Orthorhombic PdCdSi from first principles

PdCdSi was built from CuCdSi (Fmmm; itself made from Al2Cu by substitution) by replacing Cu by Pd.

Structure relaxed by PBEsol in the program VASP.

Computing times, on virtual CPUs of a shared server
Method | k-points | One run
PBEsol (VASP) | 10×10×10 | 3.5 min on 1 CPU
One run is the wall time to compute the 6-atom cell from scratch, at fixed geometry with those k-points, plus any analysis of its bands, orbitals and charges, which differs between methods.

A machine-learned potential finds that this structure, once disturbed, distorts and gains at least 94 meV per atom. The density of states is a broadened average over interpolated bands, and can be 20% or more from the value at the Fermi level itself.

The crystal is orthorhombic (Fmmm). Its primitive cell in POSCAR format:
PdCdSi
1.0
0 3.9674 4.6106
2.7348 0 4.6106
2.7348 3.9674 0
Si Pd Cd
2 2 2
Direct
0.3547 0.3547 0.6453
0.6453 0.6453 0.3547
0.25 0.25 0.25
0.75 0.75 0.75
0.1727 0.8273 0.1727
0.8273 0.1727 0.8273

Method | Formation energy (eV/atom) | Volume per atom (Å³) | Density of states at E_F (states/eV per atom)
PBEsol | −0.202 | 16.67 | 0.34

It has no band gap in PBEsol. The machine-learned potential MACE-MPA-0 has no result, as it relaxes the parent to another structure.